Relaxed structures: YB6

In YB6, every Y atom was replaced by Ca, Nd or Gd. Each began in the structure of YB6, and the atoms and the lattice relaxed within its symmetry.

NdB6 (Pm-3m), spin-polarized, relaxed in PBE:
{"group": "Pm-3m", "cell": {"a": 4.141}, "sites": [["B", "6f", 0.1999, 0.5, 0.5], ["Nd", "1a", 0, 0, 0]]}

GdB6 (Pm-3m), spin-polarized, relaxed in PBE:
{"group": "Pm-3m", "cell": {"a": 4.113}, "sites": [["B", "6f", 0.1992, 0.5, 0.5], ["Gd", "1a", 0, 0, 0]]}

CaB6 (Pm-3m), held on the lattice of YB6, relaxed in PBE:
{"group": "Pm-3m", "cell": {"a": 4.098}, "sites": [["B", "6f", 0.2011, 0.5, 0.5], ["Ca", "1a", 0, 0, 0]]}
